Computed properties of LaTaSi3 (P63/mmc)

The starting structure is a calculated one from the Alexandria database (agm002318452).

Method
The geometry is from r2SCAN (our DFT code, 500 eV cutoff) under symmetry constraints. Values from PBEsol (our DFT code) follow a separate relaxation.

Computing times, on virtual CPUs of a shared AMD EPYC server
Method | k-points | One run
r2SCAN (our DFT code) | 6×6×5 | 29 s on 1 CPU
PBEsol (our DFT code) | 6×6×5 | 20 s on 1 CPU
TPSS (Quantum ESPRESSO) | 6×6×5 | not given
v2-sregTM (VASP) | 6×6×5 | not given
HSE06 (our DFT code) | 6×6×5 | 49 s on 4 CPUs
One run is the wall time to compute the 10-atom cell from scratch, at fixed geometry with those k-points, plus any analysis of its bands, orbitals and charges, which differs between methods.

The resistivity is only the part that phonons cause in a perfect, ordered crystal, by the Boltzmann equation with harmonic phonons and no thermal expansion. In tests, half of 74 compounds measured 1.1 to 2 times r2SCAN's value, or 1.2 to 2.1 times PBEsol's, in part from their defects. A quarter measured more, carbides often several times as much, and a few about a third less than was computed. Spin-orbit coupling is left out, and can matter with Ta: in tests with Ta, W, Re, Ir and Pt, leaving it out put the resistivity 4 to 36% low. The mean over directions is the inverse of the mean conductivity, and is near a polycrystal's value.

Properties
Method | Formation energy (eV/atom) | Volume per atom (Å³) | Resistivity from phonons at 300 K (mean over directions), in μΩ cm | Bulk modulus (GPa)
r2SCAN | −0.639 | 19.39 | 48.5 | n/a
PBEsol | −0.667 | 18.89 | 46.4 | 129

It has no band gap in r2SCAN, and the states at the Fermi level are mainly Ta d and Si p. It has none in HSE06 either.

Stability
At 0 K, r2SCAN finds no imaginary vibration in a supercell of 80 atoms.

Structure
The crystal is hexagonal (P63/mmc). Its primitive cell in POSCAR format:
LaTaSi3
1.0
6.2103 0 0
-3.1052 5.3783 0
0 0 5.804
Si La Ta
6 2 2
Direct
0.7962 0.5925 0.75
0.2038 0.4075 0.25
0.2038 0.7962 0.25
0.7962 0.2038 0.75
0.4075 0.2038 0.75
0.5925 0.7962 0.25
0.3333 0.6667 0.75
0.6667 0.3333 0.25
0 0 0.5
0 0 0